Crystal record: TaCrWN3 (P3m1)

TaCrWN3 was built from TaNbWN3 (P3m1; itself made from NbN by substitution) by replacing Nb by Cr.

Method
VASP relaxed the cell in PBE, with PBE PAW potentials (N, Cr_pv, Ta_pv, W_sv), a 520 eV cutoff, Gaussian smearing of 0.1 eV. A copy was also relaxed with the machine-learned potential MACE-MPA-0.

Computing times, on virtual CPUs of a shared server
Method | k-points | One run
PBE (VASP) | 15×15×5 | 4.3 min on 2 CPUs
SCAN (VASP) | 15×15×5 | 16 min on 4 CPUs
MACE-MPA-0 | n/a | under 1 s on 1 CPU
One run is the wall time to compute the 6-atom cell from scratch, at fixed geometry with those k-points, plus any analysis of its bands, orbitals and charges, which differs between methods.

A machine-learned potential finds that this structure, once disturbed, distorts and gains at least 8 meV per atom. The plasma energy is the unscreened one, from the bands' slopes on the Fermi surface, which was sampled on a fine grid of its own, and not on the k-mesh. It is not the plasmon's energy, which is shifted by transitions between bands. Among metals that have been measured, Drude fits to optical data mostly come within 10% of such values for simple and noble metals. They are up to about 40% lower for transition metals and their compounds, and lower still for strongly correlated ones. The mean over directions is a root mean square. Spin-orbit coupling can matter with Ta and W: in tests on metals with 5d elements, it lowered the plasma energy by 5% typically and 17% at most. Bulk TaCrWN3 was computed with parallel spins. At its relaxed geometry under PBE, the lower of two antiparallel starts ends about 135 meV per magnetic atom lower, so the moment, gap and stability given are not the ground state's. A review of the runs doubts the spin moment per atom from SCAN (VASP), as the run may have ended in a false, metastable or unconverged electronic or spin state.

Properties
Method | Formation energy (eV/atom) | Spin moment per atom (μB) | Volume per atom (Å³) | Drude plasma energy (mean over directions), in eV
PBE | −0.536 | 0.25 | 10.02 | 2.71
MACE-MPA-0 | −0.548 | n/a | 9.89 | n/a

It has no band gap in PBE, and the states at the Fermi level are mainly Cr d. SCAN in the program VASP disagrees on the spin moment per atom, giving 0.02 μB.

Stability
At 0 K, MACE-MPA-0 finds no imaginary vibration in a supercell of 24 atoms.

Structure
The crystal is trigonal (P3m1). Its primitive cell in fractional coordinates:
a, b, c = 2.884, 2.884, 8.348 Å; α, β, γ = 90°, 90°, 120°
N 0.6667 0.3333 0.0026
N 0.6667 0.3333 0.323
N 0.6667 0.3333 0.6723
Cr 0 0 0.1679
Ta 0 0 0.4926
W 0 0 0.8415